CoRu (P4/mmm)

CoRu was derived from NiFe (Cmmm; itself made from Fe by substitution) by replacing Fe by Ru, then replacing Ni by Co.

The geometry is from PBEsol (our DFT code, 420 eV cutoff) under symmetry constraints. Values from the machine-learned potential PET-OMat-S, r2SCAN (VASP) and PBE (GPAW) follow a separate relaxation.

Computing times, on virtual CPUs of a shared Intel Xeon (Granite Rapids) server
Method | k-points | One run
PBEsol (our DFT code) | 14×14×10 | 65 s on 1 CPU
PBE (GPAW) | 14×14×10 | not given
r2SCAN (VASP) | 14×14×10 | not given
PET-OMat-S | n/a | under 1 s on 1 CPU
One run is the wall time to compute the 2-atom cell from scratch, at fixed geometry with those k-points, plus any analysis of its bands, orbitals and charges, which differs between methods.

The density of states is a broadened average over interpolated bands, and can be 20% or more from the value at the Fermi level itself. The spins were started parallel, and another order may lie lower.

Formation energy (eV/atom): PBEsol gives 0.159, PET-OMat-S gives 0.179, PBE gives 0.170
Spin moment per atom (μB): PBEsol gives 0.18, r2SCAN gives 0.86, PBE gives 0.31
Volume per atom (Å³): PBEsol gives 11.72, PET-OMat-S gives 12.17, PBE gives 12.20
Bulk modulus (GPa): PBEsol gives 301, PET-OMat-S gives 229
Density of states at E_F (states/eV per atom): PBEsol gives 1.39, r2SCAN gives 1.20, PBE gives 1.44
Shear modulus (GPa): PBEsol gives 177, PET-OMat-S gives 135

It has no band gap in PBEsol, and the states at the Fermi level are mainly Co d and Ru d. With 19×19×13 k-points in place of 14×14×10, PBEsol gives a spin moment per atom of 0.24 μB.

A sample of this composition has been made, with a cell that fits P63/mmc (Koester and Horn, 1952).

At 0 K, PBEsol finds no imaginary vibration at the zone centre. In PBEsol it is unstable against its elements.

data_CoRu
_symmetry_space_group_name_H-M 'P4/mmm'
_symmetry_Int_Tables_number 123
_cell_length_a 2.555
_cell_length_b 2.555
_cell_length_c 3.591
_cell_angle_alpha 90
_cell_angle_beta 90
_cell_angle_gamma 90
loop_
_atom_site_label
_atom_site_fract_x
_atom_site_fract_y
_atom_site_fract_z
Ru1 0 0 0
Co1 0.5 0.5 0.5